Relaxed structures: TiIn3O6

In TiIn3O6, every In atom was replaced by Al or Ga. Each began in the structure of TiIn3O6, and the atoms and the lattice relaxed within its symmetry.

TiAl3O6 (R3), spin-polarized, relaxed in PBE (VASP):
{"group": "R3", "cell": {"a": 4.913, "c": 13.349}, "sites": [["Al", "3a", 0, 0, 0.1495], ["Al", "3a", 0, 0, 0.6469], ["Al", "3a", 0, 0, 0.8512], ["O", "9b", 0.0054, 0.6893, 0.2471], ["O", "9b", 0.0245, 0.3078, 0.7513], ["Ti", "3a", 0, 0, 0.3572]]}

TiGa3O6 (R3), spin-polarized, relaxed in PBE (VASP):
{"group": "R3", "cell": {"a": 5.115, "c": 13.781}, "sites": [["Ga", "3a", 0, 0, 0.1449], ["Ga", "3a", 0, 0, 0.3572], ["Ga", "3a", 0, 0, 0.8565], ["O", "9b", 0.0002, 0.6956, 0.7497], ["O", "9b", 0.0308, 0.3626, 0.9155], ["Ti", "3a", 0, 0, 0.6457]]}

TiGa3O6 (R3), held on the lattice of TiIn3O6, relaxed in PBE (VASP):
{"group": "R3", "cell": {"a": 5.519, "c": 14.575}, "sites": [["Ga", "3a", 0, 0, 0.0302], ["Ga", "3a", 0, 0, 0.4475], ["Ga", "3a", 0, 0, 0.8419], ["O", "9b", 0.0342, 0.6708, 0.4188], ["O", "9b", 0.0973, 0.352, 0.594], ["Ti", "3a", 0, 0, 0.6419]]}
